Relaxed structures: Ti2FePtSb2

In Ti2FePtSb2, one Sb atom in 8 was replaced by Si or As. All runs used one cell of 24 atoms, in which the atoms and the lattice relaxed.

Ti2FePtSb2 (Fdd2), relaxed in r2SCAN:
{"group": "Fdd2", "cell": {"a": 8.562, "b": 8.568, "c": 11.965}, "sites": [["Fe", "8a", 0, 0, 0.2501], ["Pt", "8a", 0, 0, 0.75], ["Sb", "16b", 0.0096, 0.2406, 0.375], ["Ti", "16b", 0.0064, 0.2562, 0.625]]}

Ti2FePtSb2 (Fdd2), relaxed in PBEsol:
{"group": "Fdd2", "cell": {"a": 8.516, "b": 8.52, "c": 11.891}, "sites": [["Fe", "8a", 0, 0, 0.2501], ["Pt", "8a", 0, 0, 0.75], ["Sb", "16b", 0.0097, 0.2404, 0.375], ["Ti", "16b", 0.0063, 0.2562, 0.625]]}

Si substituting for Sb in Ti2FePtSb2 (Fdd2), 1 in 8, spin-polarized, relaxed in r2SCAN:
24
Lattice="-2.9993 3.0192 5.9424 3.0417 -3.0278 5.9681 6.0367 6.0427 0.017" pbc="T T T"
Fe 6.031 6.043 0.044
Sb 1.413 1.514 1.492
Sb 4.626 4.517 1.511
Fe 0.073 3.091 3.014
Pt 2.963 5.979 3.045
Sb -1.491 1.619 4.448
Sb 4.543 1.612 4.498
Ti 1.536 1.7 4.47
Si 1.52 4.422 4.47
Sb 7.57 4.416 4.488
Ti 4.442 4.458 4.51
Fe 2.965 3.087 5.904
Pt 0.076 5.98 5.89
Pt 0.019 -0.001 5.959
Ti 1.603 4.502 7.35
Ti 1.606 -1.533 7.444
Sb 1.66 1.502 7.436
Sb 4.444 4.501 7.458
Ti 4.479 7.559 7.453
Ti 4.496 1.464 7.555
Pt 0.042 3.023 8.921
Fe 3.054 6.036 8.931
Ti 1.626 1.44 10.403
Ti 4.569 4.555 10.443

Si substituting for Sb in Ti2FePtSb2 (Fdd2), 1 in 8, spin-polarized, relaxed in PBEsol:
24
Lattice="-2.9692 3 5.886 3.0221 -3.0022 5.9137 5.9916 6.0025 0.0256" pbc="T T T"
Fe 5.979 6.006 0.052
Sb 1.394 1.501 1.477
Sb 4.598 4.482 1.502
Fe 0.078 3.068 2.99
Pt 2.948 5.942 3.022
Sb -1.48 1.615 4.409
Ti 1.524 1.693 4.429
Si 1.517 4.386 4.433
Sb 4.515 1.612 4.454
Ti 4.436 4.425 4.463
Sb 7.514 4.381 4.454
Pt 0.082 5.943 5.838
Pt 0.026 0.002 5.904
Fe 2.957 3.066 5.859
Ti 1.606 4.485 7.296
Ti 1.596 -1.522 7.374
Sb 1.659 1.494 7.369
Sb 4.411 4.477 7.398
Ti 4.441 7.501 7.402
Ti 4.469 1.462 7.483
Pt 0.048 3.007 8.843
Fe 3.046 6.005 8.854
Ti 1.621 1.431 10.31
Ti 4.537 4.547 10.347

As substituting for Sb in Ti2FePtSb2 (Fdd2), 1 in 8, relaxed in r2SCAN:
24
Lattice="-2.9932 3.0155 5.9396 3.0289 -3.0156 5.9577 6.0259 6.035 0.018" pbc="T T T"
Sb 1.398 1.503 1.493
Sb 4.635 4.508 1.504
Fe 0.07 3.073 3.013
Pt 2.988 5.998 3.014
Sb -1.492 1.624 4.457
Sb 4.53 1.624 4.476
Ti 1.524 1.656 4.466
As 1.52 4.385 4.469
Sb 7.547 4.416 4.482
Ti 4.489 4.452 4.481
Fe 2.976 3.068 5.909
Pt 0.045 6.002 5.916
Pt 0.018 0 5.953
Fe 9.042 3.026 5.992
Ti 1.592 -1.53 7.436
Sb 1.653 1.504 7.435
Ti 1.599 4.515 7.381
Sb 4.42 4.512 7.449
Ti 4.484 1.483 7.502
Ti 4.465 7.54 7.461
Pt 0.037 3.021 8.921
Fe 3.048 6.035 8.93
Ti 1.585 1.442 10.407
Ti 4.543 4.592 10.421

As substituting for Sb in Ti2FePtSb2 (Fdd2), 1 in 8, relaxed in PBEsol:
24
Lattice="-2.9758 2.9995 5.903 3.0129 -2.9996 5.9218 5.9924 6.0028 0.0187" pbc="T T T"
Sb 1.388 1.497 1.484
Sb 4.608 4.485 1.495
Fe 0.07 3.056 2.996
Pt 2.969 5.963 2.999
Sb -1.484 1.617 4.427
Ti 1.516 1.646 4.439
As 1.512 4.36 4.442
Sb 4.507 1.616 4.451
Ti 4.466 4.429 4.454
Sb 7.506 4.39 4.455
Pt 0.018 0 5.916
Fe 2.961 3.052 5.873
Pt 0.049 5.968 5.877
Fe 8.993 3.01 5.956
Ti 1.592 4.492 7.338
Ti 1.583 -1.52 7.392
Sb 1.647 1.496 7.39
Sb 4.397 4.486 7.405
Ti 4.442 7.502 7.415
Ti 4.461 1.476 7.454
Pt 0.037 3.006 8.867
Fe 3.031 6.003 8.875
Ti 1.576 1.434 10.344
Ti 4.52 4.569 10.359
